Triclinic KFeGe3O8 from first principles

The starting structure is that of KAlSi3O8 (P-1), with Al replaced by Fe, and Si replaced by Ge.

Method
VASP relaxed the atoms and the lattice in PBE+U, with PBE PAW potentials (O, K_sv, Fe_pv, Ge_d), a 520 eV cutoff, Gaussian smearing of 0.05 eV, U = 5.3 eV on Fe d and 3×3×3 k-points along the computed cell's own vectors. r2SCAN was run once at that geometry, with no U, from the same starting spins. The spins are collinear and spin–orbit coupling is left out, so no moment has an orbital part. An atom's moment is the part within a sphere round it, so the atoms' moments needn't add up to the cell's. In a test, such moments on V to Ni lay typically 0.2 to 0.4 μB from measured ordered moments. In a test, a search of spin orders like the one below ended with antiparallel spins for three in four known antiferromagnets, and with parallel ones for seven in eight ferromagnets.

Computing times, on virtual CPUs of a shared server
Method | k-points | Work | Runs | Total CPU time
PBE+U (VASP) | 3×3×3 | 1 cell of 26 atoms, relaxed | 5 | 3.4 h
r2SCAN (VASP) | 3×3×3 | 1 cell of 26 atoms, fixed geometry | 1 | 77 min
A total includes any relaxation, mostly from another method's geometry, and further runs for band edges, spin states, other properties or references, whose cells and meshes can differ.

The PBE+U formation energy is against the pure elements, each relaxed by the same method but with no U on Fe. It includes the fitted corrections of Wang et al. (2021) that the Materials Project uses: −0.687 eV for each O and −2.256 eV for each Fe. In a test on known compounds, such values lay typically 0.05 eV per atom from measured enthalpies, and over 0.18 in one case of ten. It doesn't show whether the crystal is stable against other compounds.

Results
Property | Method and value
Net spin moment of the 26-atom cell | PBE+U gives 0.00 μB, r2SCAN gives 0.00 μB
Formation energy | PBE+U gives −2.067 eV/atom
Volume | PBE+U gives 16.77 Å³ per atom

In PBE+U the state given has antiparallel spins that cancel, and a gap at the computed k-points. Its spins started with sizes of 5 μB on Fe. The crystal was first relaxed from a start with parallel spins, and one other pattern of signs was then tried at that geometry. That lay 7 meV per atom of Fe below the first state, so it was relaxed in its turn and is the one given. The first had parallel spins, with a net moment of 10.00 μB for this cell. So small a difference leaves the true order open. The relaxation kept the symmetry of the atoms and their starting spins. Any distortions of under 0.02 Å were then averaged out.

Structure
The crystal is triclinic (P-1). Its 26-atom cell in fractional coordinates:
a, b, c = 7.717, 8.017, 8.524 Å; α, β, γ = 113.84°, 102.89°, 104.13°
O 0.009 0.1447 0.8677
O 0.991 0.8553 0.1323
O 0.7145 0.4094 0.3812
O 0.2855 0.5906 0.6188
O 0.7787 0.3514 0.0372
O 0.2213 0.6486 0.9628
O 0.7883 0.0648 0.2911
O 0.2117 0.9352 0.7089
O 0.7632 0.2982 0.6459
O 0.2368 0.7018 0.3541
O 0.7012 0.684 0.2707
O 0.2988 0.316 0.7293
O 0.5906 0.9362 0.6874
O 0.4094 0.0638 0.3126
O 0.604 0.7043 0.9294
O 0.396 0.2957 0.0706
K 0.8695 0.7167 0.7394
K 0.1305 0.2833 0.2606
Fe 0.7796 0.1897 0.8042
Fe 0.2204 0.8103 0.1958
Ge 0.7706 0.8203 0.16
Ge 0.2294 0.1797 0.84
Ge 0.6493 0.4254 0.176
Ge 0.3507 0.5746 0.824
Ge 0.6561 0.1924 0.4071
Ge 0.3439 0.8076 0.5929

Spin moments in μB, in the same order of atoms:
PBE+U: 0.10 −0.10 0.00 0.00 0.11 −0.11 0.00 0.00 0.12 −0.12 0.00 0.00 0.12 −0.12 −0.01 0.01 0.00 0.00 4.26 −4.26 −0.02 0.02 0.02 −0.02 0.00 0.00
r2SCAN: 0.14 −0.14 0.00 0.00 0.14 −0.14 0.00 0.00 0.15 −0.15 0.01 −0.01 0.16 −0.16 −0.01 0.01 0.00 0.00 4.07 −4.07 −0.02 0.02 0.02 −0.02 0.00 0.00